Trigonal PdAuCu3In from first principles

The starting structure is that of Cu2In (P6_3/mmc), with 1/2 of the In replaced by Pd and 1/4 of the Cu replaced by Au in one ordered arrangement.

The geometry is from r2SCAN (our DFT code, 500 eV cutoff) under symmetry constraints. Single-point runs followed with RPA@r2SCAN (VASP). Values from the hybrid HSE06 (our DFT code) follow a separate relaxation.

Computing times, on virtual CPUs of a shared AMD EPYC server
Method | k-points | One run
r2SCAN (our DFT code) | 11×11×8 | 88 s on 1 CPU
r2SCAN (VASP) | 11×11×8 | not given
r2SCAN-L (VASP) | 11×11×8 | not given
r2SCAN (our DFT code, second run) | 11×11×8 | 73 s on 1 CPU
HSE06 (our DFT code) | 9×9×7 | 52 s on 8 CPUs
HSEsol (our DFT code) | 9×9×7 | 55 s on 8 CPUs
RPA@r2SCAN (VASP) | n/a | not given
One run is the wall time to compute the 6-atom cell from scratch, at fixed geometry with those k-points, plus any analysis of its bands, orbitals and charges, which differs between methods. The RPA's time for a cell covers about twenty starts of its program, on the primitive cell and several k-meshes, which count as one run.

A machine-learned potential finds that this structure, once disturbed, distorts and gains at least 19 meV per atom. The RPA's numerical error is about 5 meV per atom in a crystal with a clear gap and 15 in one without, or at times three times that, so it doesn't resolve smaller differences. HSE06 tends to make a metal's bands too wide and its moments too large, so a GGA is often nearer to measurement. The density of states is a broadened average over interpolated bands, and can be 20% or more from the value at the Fermi level itself.

data_PdAuCu3In
_symmetry_space_group_name_H-M 'P3m1'
_symmetry_Int_Tables_number 156
_cell_length_a 4.343
_cell_length_b 4.343
_cell_length_c 5.34
_cell_angle_alpha 90
_cell_angle_beta 90
_cell_angle_gamma 120
loop_
_atom_site_label
_atom_site_fract_x
_atom_site_fract_y
_atom_site_fract_z
Cu1 0 0 0.013
Cu2 0.6667 0.3333 0.3421
Cu3 0.3333 0.6667 0.6461
Pd1 0.3333 0.6667 0.1504
In1 0.6667 0.3333 0.8479
Au1 0 0 0.5006

Formation energy (eV/atom): r2SCAN gives −0.123, HSE06 gives −0.195, RPA@r2SCAN gives −0.175
Volume per atom (Å³): r2SCAN gives 14.54, HSE06 gives 14.85
Density of states at E_F (states/eV per atom): r2SCAN gives 0.32, HSE06 gives 0.27

It has no band gap in r2SCAN. It has none in HSE06 or HSEsol either.

At 0 K, the machine-learned potential PET-OMat-S finds almost no stiffness against one strain.